GdTa3O9 (P21/m)

The starting structure is Materials Project mp-770998.

Method
VASP relaxed the atoms and the lattice in PBE+U, with PBE PAW potentials (O, Gd, Ta_pv), a 520 eV cutoff, Gaussian smearing of 0.05 eV, U = 6 eV on Gd f and 4×3×3 k-points along the computed cell's own vectors. The spins are collinear and spin–orbit coupling is left out, so no moment has an orbital part. An atom's moment is the part within a sphere round it, so the atoms' moments needn't add up to the cell's. In a test, a search of spin orders like the one below ended with antiparallel spins for three in four known antiferromagnets, and with parallel ones for seven in eight ferromagnets.

Computing times, on virtual CPUs of a shared Intel Xeon server
Method | k-points | Work | Runs | Total CPU time
PBE+U (VASP) | 4×3×3 | 1 cell of 26 atoms, relaxed | 3 | 2.2 h
A total includes any relaxation, mostly from another method's geometry, and further runs for band edges, spin states, other properties or references, whose cells and meshes can differ.

The PBE+U formation energy is against the pure elements, each relaxed by the same method. It includes the fitted corrections of Wang et al. (2021) that the Materials Project uses: −0.687 eV for each O. In a test on known compounds, such values lay typically 0.05 eV per atom from measured enthalpies, and over 0.18 in one case of ten. It doesn't show whether the crystal is stable against other compounds.

Structure
The crystal is monoclinic, P21/m (No. 11), with a = 5.364 Å, b = 7.557 Å, c = 8.311 Å, β = 92.5°. These and the sites are of the conventional cell, and the computed one has 26 atoms.

Element | Site | Position | Spin moment in PBE+U (μB)
O | 2e | 0.0907, 1/4, 0.9809 | 0.00
O | 4f | 0.8475, 0.0609, 0.2136 | 0.00
O | 4f | 0.2608, 0.5408, 0.4675 | −0.01
O | 2e | 0.3433, 1/4, 0.6571 | −0.01
O | 4f | 0.3211, 0.5511, 0.1220 | 0.00
O | 2e | 0.4297, 1/4, 0.3136 | −0.01
Gd | 2e | 0.0347, 1/4, 0.4346 | 6.84
Ta | 2a | 0, 0, 0 | 0.00
Ta | 4f | 0.4726, 0.0070, 0.6972 | 0.00

Results
Property | Method and value
Net spin moment of the 26-atom cell | PBE+U gives 14.00 μB
Formation energy | PBE+U gives −3.516 eV/atom
Volume | PBE+U gives 12.94 Å³ per atom

In PBE+U the state given has parallel spins, and a gap at the computed k-points. Its spins started with sizes of 7 μB on Gd. The crystal was first relaxed from a start with parallel spins, and one other pattern of signs was then tried at that geometry. The first state is the one given. The other had antiparallel spins that cancel, and lay within 1 meV per atom of Gd of it, above or below. So small a difference leaves the true order open. The relaxation kept the symmetry of the atoms and their starting spins. Any distortions of under 0.02 Å were then averaged out.